Orthorhombic BaSI from first principles

This crystal was derived from BaTeI (Immm) by replacing Te by S.

Our DFT code relaxed the cell in r2SCAN, with our DFT code's soft PAW datasets, plane waves to 500 eV, Gaussian smearing of 0.02 eV. That geometry also served for G0W0@HSE06 (VASP). A copy was also relaxed with PBEsol (our DFT code).

Computing times, on virtual CPUs of a shared AMD EPYC server
Method | k-points | One run
r2SCAN (our DFT code) | 6×6×6 | 63 s on 1 CPU
PBEsol (our DFT code) | 6×6×6 | 41 s on 1 CPU
GLLB-SC (GPAW) | 6×6×6 | not given
TASK (GPAW) | 6×6×6 | not given
r2SCAN0 (VASP) | 3×3×3 | not given
HSE06 (VASP) | 3×3×3 | not given
G0W0@HSE06 (VASP) | 3×3×3 | not given
evGW0@PBEsol (VASP) | 3×3×3 | not given
One run is the wall time to compute the 6-atom cell from scratch, at fixed geometry with those k-points, plus any analysis of its bands, orbitals and charges, which differs between methods.

The G0W0@HSE06 k-mesh misses a band edge, which was reached by a step of 0.08 eV along the r2SCAN bands. Spin-orbit coupling is left out of the properties listed below, though the crystal holds I. The formation energy's elemental references include the I2 molecule and the S8 molecule.

The crystal is orthorhombic (Immm). Its primitive cell in fractional coordinates:
a, b, c = 4.555, 6.873, 8.686 Å; α, β, γ = 113.3°, 105.2°, 90°
S 0 0.3457 0
S 0 0.6543 0
I 0.3063 0.8063 0.6126
I 0.6937 0.1937 0.3874
Ba 0.6317 0.6317 0.2634
Ba 0.3683 0.3683 0.7366

Property | r2SCAN | G0W0@HSE06 | PBEsol
Band gap (eV) | 2.66 | 4.35 | 2.18
Formation energy (eV/atom) | −1.964 | n/a | −1.756
Volume per atom (Å³) | 39.89 | n/a | 37.65
Mean static permittivity | 6.9 | n/a | 7.4
Bulk modulus (GPa) | n/a | n/a | 20
Harmonic-mean electron mass (m_e) | 0.808 | n/a | 0.772

In r2SCAN the gap is nearly direct; the valence edge is mainly S p; the conduction edge is mainly Ba d. The self-consistent evGW0@PBEsol in the program VASP gives a band gap of 4.21 eV.

At 0 K, r2SCAN finds no imaginary vibration at the zone centre.